Crystal record: Sr2CrVO6 (P4/mmm)

Sr2CrVO6 was derived from Sr2FeVO6 (P4/mmm; itself made from SrFeO3 by substitution) by replacing Fe by Co, then replacing Co by Cr.

Method
The geometry is from PBEsol (Quantum ESPRESSO, 40 Ry cutoff) under symmetry constraints. Single-point runs followed with PBEsol+U (VASP; U = 3 eV on Ti d, U = 4 eV on V d, U = 3.5 eV on Cr d, U = 5 eV on Co d).

Computing times, on virtual CPUs of a shared server
Method | k-points | One run
PBEsol (Quantum ESPRESSO) | 8×8×4 | 2.5 min on 8 CPUs
PBEsol+U (VASP) | 8×8×4 | not given
One run is the wall time to compute the 10-atom cell from scratch, at fixed geometry with those k-points, plus any analysis of its bands, orbitals and charges, which differs between methods.

A machine-learned potential finds that this structure, once disturbed, distorts and gains at least 21 meV per atom. PBEsol often misses the gap of magnetic compounds like this one. Bulk Sr2CrVO6 was computed with parallel spins. At its relaxed geometry under PBEsol, one antiparallel start ends about 210 meV per magnetic atom lower, so the moment, gap and stability given are not the ground state's.

Properties
Method | Formation energy (eV/atom) | Spin moment per atom (μB) | Volume per atom (Å³)
PBEsol | −2.710 | 0.18 | 11.00
PBEsol+U | n/a | 0.30 | n/a

It has no band gap in PBEsol, and the states at the Fermi level are mainly Cr d and V d. The machine-learned potential PET-OMat-S disagrees on the volume per atom, giving 11.89 Å³. Local-orbital PBE in the program CP2K has no result, as it didn't converge within the allowed steps.

Stability
At 0 K, the machine-learned potential PET-OMat-S finds it unstable, with imaginary vibration at the zone centre (down to 214i cm⁻¹).

Structure
data_Sr2CrVO6
_symmetry_space_group_name_H-M 'P4/mmm'
_symmetry_Int_Tables_number 123
_cell_length_a 3.808
_cell_length_b 3.808
_cell_length_c 7.583
_cell_angle_alpha 90
_cell_angle_beta 90
_cell_angle_gamma 90
loop_
_atom_site_label
_atom_site_fract_x
_atom_site_fract_y
_atom_site_fract_z
O1 0 0.5 0
O2 0.5 0.5 0.2525
O3 0 0.5 0.5
V1 0.5 0.5 0.5
Cr1 0.5 0.5 0
Sr1 0 0 0.2443